Cubic Hf3GaC from first principles

Hf3GaC was derived from Ti3GaC (Pm-3m) by replacing Ti by Hf.

r2SCAN: meta-GGA DFT (our DFT code), gave the structure
HSE06: hybrid DFT (our DFT code), relaxed for itself
PBEsol: plane-wave DFT (VASP), relaxed for itself
PET-OMat-S: machine-learned potential, relaxed for itself

Computing times, on virtual CPUs of a shared AMD EPYC server
Method | k-points | One run
r2SCAN (our DFT code) | 9×9×9 | 27 s on 1 CPU
r2SCAN (VASP) | 9×9×9 | not given
PBEsol (VASP) | 9×9×9 | not given
r2SCAN+SOC (VASP) | 9×9×9 | not given
MS-B86bl (VASP) | 9×9×9 | not given
TPSS (VASP) | 9×9×9 | not given
HSE06 (our DFT code) | 7×7×7 | 25 s on 4 CPUs
RPA@PBEsol (VASP) | n/a | not given
PET-OMat-S | n/a | under 1 s on 1 CPU
One run is the wall time to compute the 5-atom cell from scratch, at fixed geometry with those k-points, plus any analysis of its bands, orbitals and charges, which differs between methods. The RPA's time for a cell covers about twenty starts of its program, on the primitive cell and several k-meshes, which count as one run.

A machine-learned potential finds that this structure, once disturbed, distorts and gains at least 92 meV per atom. The formation energy's elemental references include diamond-cubic C. HSE06 tends to make a metal's bands too wide and its moments too large, so a GGA is often nearer to measurement. The density of states is a broadened average over interpolated bands, and can be 20% or more from the value at the Fermi level itself.

The crystal is cubic (Pm-3m). Its primitive cell in extended XYZ format, in Å:
5
Lattice="-4.429 0 0 0 -4.429 0 0 0 4.429" pbc="T T T"
C -2.214 -2.214 2.214
Hf 0 -2.214 2.214
Hf -2.214 0 2.214
Hf -2.214 -2.214 0
Ga 0 0 0

Property | r2SCAN | HSE06 | PBEsol | PET-OMat-S
Formation energy (eV/atom) | −0.560 | −0.541 | −0.540 | −0.504
Volume per atom (Å³) | 17.38 | 17.45 | 17.03 | 17.61
Bulk modulus (GPa) | 156 | 158 | 161 | 144
Density of states at E_F (states/eV per atom) | 0.43 | 0.36 | 0.45 | n/a
Shear modulus (GPa) | 81 | n/a | 83 | 68
Debye temperature from elasticity (K) | 335 | n/a | 339 | 308
Highest phonon at Γ (cm⁻¹) | n/a | 622 | 637 | 614

It has no band gap in r2SCAN, and the states at the Fermi level are mainly Hf d. It has none in HSE06 either.

At 0 K, PBEsol finds no imaginary vibration at the zone centre, though PET-OMat-S finds it unstable, with imaginary vibration in a supercell of 40 atoms (down to 68i cm⁻¹). The RPA's numerical error is about 5 meV per atom in a crystal with a clear gap and 15 in one without (40 in a magnetic metal), or at times three times that, so it doesn't resolve smaller differences. In RPA@PBEsol (VASP), at the r2SCAN geometry and so with some strain energy, this crystal's formation energy from the elements is −0.478 eV/atom.